Crystal record: Mg3Cd3SSe5 (Cm)

Mg3Cd3SSe5 was modelled from Cd6SSe5 (P31m; itself made from CdSe by substitution) by replacing 50% of the Cd by Mg in an ordered pattern.

VASP relaxed the cell in r2SCAN, with PBE PAW potentials (Mg, S, Se, Cd), a 450 eV cutoff, Gaussian smearing of 0.02 eV. That geometry also served for the hybrid HSE06 (VASP). A copy was also relaxed with PBEsol (VASP).

Computing times, on virtual CPUs of a shared Intel Xeon server
Method | k-points | One run
r2SCAN (VASP) | 4×4×4 | not given
PBEsol (VASP) | 4×4×4 | not given
TASK (GPAW) | 4×4×4 | 2.6 min on 6 CPUs
HLE17 (VASP) | 4×4×4 | not given
M08-HX (VASP) | 2×2×2 | not given
HSE06 (VASP) | 2×2×2 | not given
One run is the wall time to compute the 12-atom cell from scratch, at fixed geometry with those k-points, plus any analysis of its bands, orbitals and charges, which differs between methods.

The formation energy's elemental references include the S8 molecule.

Property | Method and value
Band gap (eV) | r2SCAN gives 2.24, HSE06 gives 2.70, PBEsol gives 1.61
Formation energy (eV/atom) | r2SCAN gives −1.126, PBEsol gives −0.903
Volume per atom (Å³) | r2SCAN gives 26.90, PBEsol gives 26.56
Bulk modulus (GPa) | r2SCAN gives 52, PBEsol gives 51

In r2SCAN the gap is direct; the valence edge is mainly Se p. M08-HX typically makes a semiconductor's gap 2.1 eV too wide. The hybrid M08-HX in the program VASP disagrees on the band gap, giving 4.87 eV. TASK in the program GPAW disagrees on the band gap, giving 3.43 eV.

At 0 K, PBEsol finds no imaginary vibration at the zone centre. Its r2SCAN energy of mixing from Cd6SSe5 and Mg6SSe5 in the P31m structure is +6 meV/atom.

The crystal is monoclinic (Cm). Its primitive cell in extended XYZ format, in Å:
12
Lattice="7.3404 0 -0.0051 -3.6702 6.3696 0.0026 -0.0048 0 6.9038" pbc="T T T"
S 0.059 0 6.097
Se -1.24 2.159 2.645
Se -0.045 4.306 6.001
Se 2.495 0 2.548
Se 3.625 2.064 5.999
Se 2.43 4.21 2.643
Cd 0.027 0 3.535
Cd 6.136 2.079 6.881
Cd 2.466 4.29 6.884
Mg -0.007 4.264 3.432
Mg 2.372 0 6.882
Mg 3.663 2.106 3.429